Relaxed structures: Y3Sc2InN6

In Y3Sc2InN6, every In atom was replaced by Al or Ga. Each began in the structure of Y3Sc2InN6, and the atoms and the lattice relaxed within its symmetry.

Y3Sc2InN6 (P3m1), relaxed in PBEsol:
{"group": "P3m1", "cell": {"a": 3.334, "c": 16.135}, "sites": [["In", "1b", "1/3", "2/3", 0.1576], ["N", "1a", 0, 0, 0.2391], ["N", "1a", 0, 0, 0.7641], ["N", "1b", "1/3", "2/3", 0.4117], ["N", "1b", "1/3", "2/3", 0.9203], ["N", "1c", "2/3", "1/3", 0.073], ["N", "1c", "2/3", "1/3", 0.5881], ["Sc", "1a", 0, 0, 0.9998], ["Sc", "1c", "2/3", "1/3", 0.8436], ["Y", "1a", 0, 0, 0.501], ["Y", "1b", "1/3", "2/3", 0.6775], ["Y", "1c", "2/3", "1/3", 0.3242]]}

Y3Sc2InN6 (P3m1), relaxed in r2SCAN:
{"group": "P3m1", "cell": {"a": 3.354, "c": 16.262}, "sites": [["In", "1b", "1/3", "2/3", 0.1575], ["N", "1a", 0, 0, 0.2388], ["N", "1a", 0, 0, 0.7641], ["N", "1b", "1/3", "2/3", 0.4117], ["N", "1b", "1/3", "2/3", 0.9205], ["N", "1c", "2/3", "1/3", 0.0739], ["N", "1c", "2/3", "1/3", 0.5881], ["Sc", "1a", 0, 0, 0.9999], ["Sc", "1c", "2/3", "1/3", 0.8435], ["Y", "1a", 0, 0, 0.5008], ["Y", "1b", "1/3", "2/3", 0.6773], ["Y", "1c", "2/3", "1/3", 0.324]]}

Y3Sc2AlN6 (P3m1), relaxed in PBEsol:
{"group": "P3m1", "cell": {"a": 3.267, "c": 15.893}, "sites": [["Al", "1b", "1/3", "2/3", 0.1568], ["N", "1a", 0, 0, 0.2258], ["N", "1a", 0, 0, 0.7672], ["N", "1b", "1/3", "2/3", 0.4055], ["N", "1b", "1/3", "2/3", 0.9271], ["N", "1c", "2/3", "1/3", 0.0861], ["N", "1c", "2/3", "1/3", 0.5864], ["Sc", "1a", 0, 0, 0.0078], ["Sc", "1c", "2/3", "1/3", 0.8479], ["Y", "1a", 0, 0, 0.4965], ["Y", "1b", "1/3", "2/3", 0.6775], ["Y", "1c", "2/3", "1/3", 0.3153]]}

Y3Sc2AlN6 (P3m1), relaxed in r2SCAN:
{"group": "P3m1", "cell": {"a": 3.287, "c": 16.011}, "sites": [["Al", "1b", "1/3", "2/3", 0.1568], ["N", "1a", 0, 0, 0.2257], ["N", "1a", 0, 0, 0.7671], ["N", "1b", "1/3", "2/3", 0.4055], ["N", "1b", "1/3", "2/3", 0.9272], ["N", "1c", "2/3", "1/3", 0.0867], ["N", "1c", "2/3", "1/3", 0.5864], ["Sc", "1a", 0, 0, 0.0079], ["Sc", "1c", "2/3", "1/3", 0.8478], ["Y", "1a", 0, 0, 0.4964], ["Y", "1b", "1/3", "2/3", 0.6774], ["Y", "1c", "2/3", "1/3", 0.3152]]}

Y3Sc2GaN6 (P3m1), relaxed in PBEsol:
{"group": "P3m1", "cell": {"a": 3.292, "c": 15.868}, "sites": [["Ga", "1b", "1/3", "2/3", 0.1573], ["N", "1a", 0, 0, 0.2286], ["N", "1a", 0, 0, 0.7666], ["N", "1b", "1/3", "2/3", 0.4058], ["N", "1b", "1/3", "2/3", 0.9262], ["N", "1c", "2/3", "1/3", 0.0829], ["N", "1c", "2/3", "1/3", 0.5863], ["Sc", "1a", 0, 0, 0.0074], ["Sc", "1c", "2/3", "1/3", 0.8477], ["Y", "1a", 0, 0, 0.4971], ["Y", "1b", "1/3", "2/3", 0.6778], ["Y", "1c", "2/3", "1/3", 0.3162]]}

Y3Sc2GaN6 (P3m1), relaxed in r2SCAN:
{"group": "P3m1", "cell": {"a": 3.312, "c": 15.99}, "sites": [["Ga", "1b", "1/3", "2/3", 0.1572], ["N", "1a", 0, 0, 0.2285], ["N", "1a", 0, 0, 0.7665], ["N", "1b", "1/3", "2/3", 0.4058], ["N", "1b", "1/3", "2/3", 0.9263], ["N", "1c", "2/3", "1/3", 0.0835], ["N", "1c", "2/3", "1/3", 0.5863], ["Sc", "1a", 0, 0, 0.0075], ["Sc", "1c", "2/3", "1/3", 0.8476], ["Y", "1a", 0, 0, 0.497], ["Y", "1b", "1/3", "2/3", 0.6775], ["Y", "1c", "2/3", "1/3", 0.3162]]}

Y3Sc2GaN6 (P3m1), held on the lattice of Y3Sc2InN6, relaxed in PBEsol:
{"group": "P3m1", "cell": {"a": 3.334, "c": 16.135}, "sites": [["Ga", "1b", "1/3", "2/3", 0.1578], ["N", "1a", 0, 0, 0.2295], ["N", "1a", 0, 0, 0.7657], ["N", "1b", "1/3", "2/3", 0.4061], ["N", "1b", "1/3", "2/3", 0.9256], ["N", "1c", "2/3", "1/3", 0.0825], ["N", "1c", "2/3", "1/3", 0.5861], ["Sc", "1a", 0, 0, 0.0072], ["Sc", "1c", "2/3", "1/3", 0.8473], ["Y", "1a", 0, 0, 0.4974], ["Y", "1b", "1/3", "2/3", 0.6775], ["Y", "1c", "2/3", "1/3", 0.3171]]}

Y3Sc2GaN6 (P3m1), held on the lattice of Y3Sc2InN6, relaxed in r2SCAN:
{"group": "P3m1", "cell": {"a": 3.355, "c": 16.262}, "sites": [["Ga", "1b", "1/3", "2/3", 0.1578], ["N", "1a", 0, 0, 0.2295], ["N", "1a", 0, 0, 0.7657], ["N", "1b", "1/3", "2/3", 0.4062], ["N", "1b", "1/3", "2/3", 0.9258], ["N", "1c", "2/3", "1/3", 0.0832], ["N", "1c", "2/3", "1/3", 0.5861], ["Sc", "1a", 0, 0, 0.0073], ["Sc", "1c", "2/3", "1/3", 0.8471], ["Y", "1a", 0, 0, 0.4972], ["Y", "1b", "1/3", "2/3", 0.6772], ["Y", "1c", "2/3", "1/3", 0.317]]}
